Relaxed structures: GeSi5

One point defect at a time was put into GeSi5: Si vacancy (site 4 of 10); Ge-on-Si antisite (site 5 of 10); O interstitial. The perfect cell has 36 atoms. Its lattice was held, and the atoms relaxed.

A neutral Si vacancy (site 4 of 10) in GeSi5 (Cm), 36-atom cell, relaxed in r2SCAN (VASP):
35
Lattice="5.393 -5.7824 -0.0292 -5.393 -5.7824 0.0292 0.0694 0 -12.7184" pbc="T T T"
Ge 2.981 -5.782 -12.003
Ge -2.392 -7.693 -11.92
Ge -2.392 -3.871 -11.92
Si 5.317 -5.782 -11.648
Si -0.035 -7.65 -11.477
Si -0.035 -3.914 -11.477
Si 0.925 -9.643 -10.705
Si 0.925 -1.921 -10.705
Si 1.135 -5.782 -10.457
Si 0.713 -9.536 -8.38
Si 0.713 -2.029 -8.38
Ge -0.459 -7.458 -7.595
Ge 4.983 -5.782 -7.609
Ge -0.459 -4.107 -7.595
Si 2.621 -5.782 -7.338
Si -2.763 -7.695 -7
Si -2.763 -3.87 -7
Si 2.499 -7.65 -5.762
Si 2.499 -3.915 -5.762
Si -2.914 -5.782 -5.574
Si 0.197 -7.669 -5.259
Si 0.197 -3.895 -5.259
Si -5.212 -5.782 -5.174
Si -0.861 -9.619 -4.394
Si -0.861 -1.946 -4.394
Si -0.847 -5.782 -4.318
Si -0.676 -9.616 -2.007
Si -0.658 -5.782 -1.962
Si -0.676 -1.949 -2.007
Si -4.962 -5.782 -1.182
Si 0.435 -7.698 -1.117
Si 0.435 -3.866 -1.117
Si 2.747 -7.73 -0.695
Si -2.662 -5.782 -0.673
Si 2.747 -3.835 -0.695

A neutral Si vacancy (site 4 of 10) in GeSi5 (Cm), 36-atom cell, relaxed in PBEsol (VASP):
35
Lattice="5.3876 -5.7789 -0.029 -5.3876 -5.7789 0.029 0.069 0 -12.7003" pbc="T T T"
Ge -2.396 -7.684 -11.891
Ge 2.941 -5.779 -11.931
Ge -2.396 -3.874 -11.891
Si 5.291 -5.779 -11.632
Si -0.038 -7.624 -11.437
Si -0.038 -3.934 -11.437
Si 0.913 -9.638 -10.686
Si 0.913 -1.92 -10.686
Si 1.108 -5.779 -10.321
Si 0.717 -9.536 -8.357
Si 0.717 -2.022 -8.357
Ge -0.416 -7.409 -7.633
Ge 4.949 -5.779 -7.588
Ge -0.416 -4.149 -7.633
Si 2.557 -5.779 -7.394
Si -2.73 -7.683 -7.008
Si -2.73 -3.874 -7.008
Si 2.518 -7.634 -5.782
Si 2.518 -3.924 -5.782
Si -2.892 -5.779 -5.572
Si 0.212 -7.669 -5.276
Si 0.212 -3.889 -5.276
Si -5.194 -5.779 -5.162
Si -0.857 -9.607 -4.395
Si -0.857 -1.951 -4.395
Si -0.826 -5.779 -4.326
Si -0.685 -9.606 -2.004
Si -0.661 -5.779 -1.965
Si -0.685 -1.952 -2.004
Si -4.97 -5.779 -1.183
Si 0.424 -7.691 -1.097
Si 0.424 -3.867 -1.097
Si 2.738 -7.718 -0.678
Si -2.668 -5.779 -0.68
Si 2.738 -3.839 -0.678

A neutral Ge-on-Si antisite (site 5 of 10) in GeSi5 (Cm), 36-atom cell, relaxed in r2SCAN (VASP):
36
Lattice="5.393 -5.7824 -0.0292 -5.393 -5.7824 0.0292 0.0694 0 -12.7184" pbc="T T T"
Ge -2.526 -7.711 -11.992
Ge 2.866 -5.782 -12.029
Ge -2.526 -3.854 -11.992
Si -0.188 -7.712 -11.579
Si 5.204 -5.782 -11.616
Si -0.188 -3.853 -11.579
Si 0.836 -9.639 -10.719
Si 0.839 -5.782 -10.718
Si 0.836 -1.926 -10.719
Si 0.808 -9.638 -8.379
Si 0.812 -5.782 -8.374
Si 0.808 -1.927 -8.379
Ge 5.084 -5.782 -7.557
Ge -0.305 -7.711 -7.53
Ge -0.305 -3.853 -7.53
Si -2.628 -7.71 -7.02
Si 2.764 -5.782 -7.038
Si -2.628 -3.854 -7.02
Si 2.635 -7.715 -5.659
Si 2.635 -3.85 -5.659
Si -2.785 -5.782 -5.646
Si 0.346 -7.735 -5.191
Si -5.068 -5.782 -5.152
Si 0.346 -3.829 -5.191
Si -0.746 -9.641 -4.351
Si -0.746 -1.924 -4.351
Ge -0.747 -5.782 -4.34
Si -0.755 -9.636 -1.997
Si -0.752 -5.782 -1.958
Si -0.755 -1.928 -1.997
Si 0.329 -7.715 -1.161
Si 0.329 -3.85 -1.161
Si -5.067 -5.782 -1.142
Si 2.629 -7.712 -0.749
Si -2.769 -5.782 -0.709
Si 2.629 -3.853 -0.749

A neutral Ge-on-Si antisite (site 5 of 10) in GeSi5 (Cm), 36-atom cell, relaxed in PBEsol (VASP):
36
Lattice="5.3876 -5.7789 -0.029 -5.3876 -5.7789 0.029 0.069 0 -12.7003" pbc="T T T"
Ge -2.527 -7.707 -11.975
Ge 2.861 -5.779 -12.011
Ge -2.527 -3.851 -11.975
Si -0.188 -7.707 -11.565
Si 5.199 -5.779 -11.603
Si -0.188 -3.851 -11.565
Si 0.835 -9.634 -10.705
Si 0.838 -5.779 -10.704
Si 0.835 -1.924 -10.705
Si 0.805 -9.633 -8.365
Si 0.809 -5.779 -8.36
Si 0.805 -1.925 -8.365
Ge -0.309 -7.707 -7.52
Ge 5.075 -5.779 -7.545
Ge -0.309 -3.851 -7.52
Si -2.63 -7.706 -7.007
Si 2.757 -5.779 -7.024
Si -2.63 -3.852 -7.007
Si 2.634 -7.71 -5.648
Si -2.781 -5.779 -5.636
Si 2.634 -3.848 -5.648
Si 0.344 -7.73 -5.184
Si 0.344 -3.828 -5.184
Si -5.064 -5.779 -5.143
Si -0.745 -9.635 -4.346
Ge -0.747 -5.779 -4.333
Si -0.745 -1.923 -4.346
Si -0.752 -9.63 -1.994
Si -0.749 -5.779 -1.953
Si -0.752 -1.927 -1.994
Si 0.333 -7.711 -1.163
Si 0.333 -3.847 -1.163
Si -5.058 -5.779 -1.146
Si 2.632 -7.707 -0.746
Si -2.763 -5.779 -0.708
Si 2.632 -3.851 -0.746

A neutral O interstitial in GeSi5 (Cm), 36-atom cell, relaxed in r2SCAN (VASP):
37
Lattice="5.393 -5.7824 -0.0292 -5.393 -5.7824 0.0292 0.0694 0 -12.7184" pbc="T T T"
Ge -2.651 -7.722 -12.019
Ge 2.738 -5.782 -12.005
Ge -2.651 -3.841 -12.019
Si -0.327 -7.753 -11.604
Si 5.087 -5.782 -11.55
Si -0.327 -3.81 -11.604
Si 0.605 -5.782 -10.839
Si 0.753 -9.634 -10.686
Si 0.753 -1.929 -10.686
Si 0.584 -5.782 -8.537
Si 0.885 -9.619 -8.337
O 2.212 -5.782 -8.283
Si 0.885 -1.944 -8.337
Ge -0.264 -7.724 -7.474
Ge -0.264 -3.839 -7.474
Ge 5.305 -5.782 -7.426
Si -2.565 -7.736 -6.968
Si -2.565 -3.828 -6.968
Si 3.056 -5.782 -6.879
Si 2.704 -7.718 -5.585
Si -2.678 -5.782 -5.606
Si 2.704 -3.845 -5.585
Si 0.409 -7.692 -5.129
Si 0.409 -3.871 -5.129
Si -4.929 -5.782 -5.02
Si -0.675 -9.63 -4.303
Si -0.693 -5.782 -4.315
Si -0.675 -1.933 -4.303
Si -0.837 -9.647 -1.97
Si -0.843 -5.782 -1.974
Si -0.837 -1.916 -1.97
Si 0.223 -7.719 -1.16
Si 0.223 -3.844 -1.16
Si -5.172 -5.782 -1.079
Si 2.519 -7.695 -0.759
Si 2.519 -3.868 -0.759
Si -2.868 -5.782 -0.721

A neutral O interstitial in GeSi5 (Cm), 36-atom cell, relaxed in PBEsol (VASP):
37
Lattice="5.3876 -5.7789 -0.029 -5.3876 -5.7789 0.029 0.069 0 -12.7003" pbc="T T T"
Ge -2.659 -7.718 -12.002
Ge 2.727 -5.778 -11.987
Ge -2.659 -3.838 -12.002
Si -0.335 -7.754 -11.59
Si -0.335 -3.802 -11.59
Si 5.075 -5.778 -11.535
Si 0.596 -5.778 -10.833
Si 0.747 -9.63 -10.67
Si 0.747 -1.926 -10.67
Si 0.59 -5.778 -8.527
Si 0.887 -9.613 -8.323
O 2.236 -5.778 -8.306
Si 0.887 -1.943 -8.323
Ge -0.254 -7.718 -7.456
Ge -0.254 -3.838 -7.456
Ge 5.311 -5.778 -7.405
Si -2.56 -7.728 -6.957
Si -2.56 -3.829 -6.957
Si 3.055 -5.778 -6.871
Si 2.703 -7.715 -5.578
Si -2.67 -5.778 -5.597
Si 2.703 -3.841 -5.578
Si 0.411 -7.689 -5.114
Si 0.411 -3.867 -5.114
Si -4.919 -5.778 -5
Si -0.675 -9.625 -4.299
Si -0.691 -5.778 -4.306
Si -0.675 -1.931 -4.299
Si -0.842 -9.643 -1.967
Si -0.846 -5.778 -1.966
Si -0.842 -1.913 -1.967
Si 0.22 -7.716 -1.163
Si 0.22 -3.84 -1.163
Si -5.169 -5.778 -1.079
Si 2.515 -7.689 -0.758
Si 2.515 -3.867 -0.758
Si -2.867 -5.778 -0.718
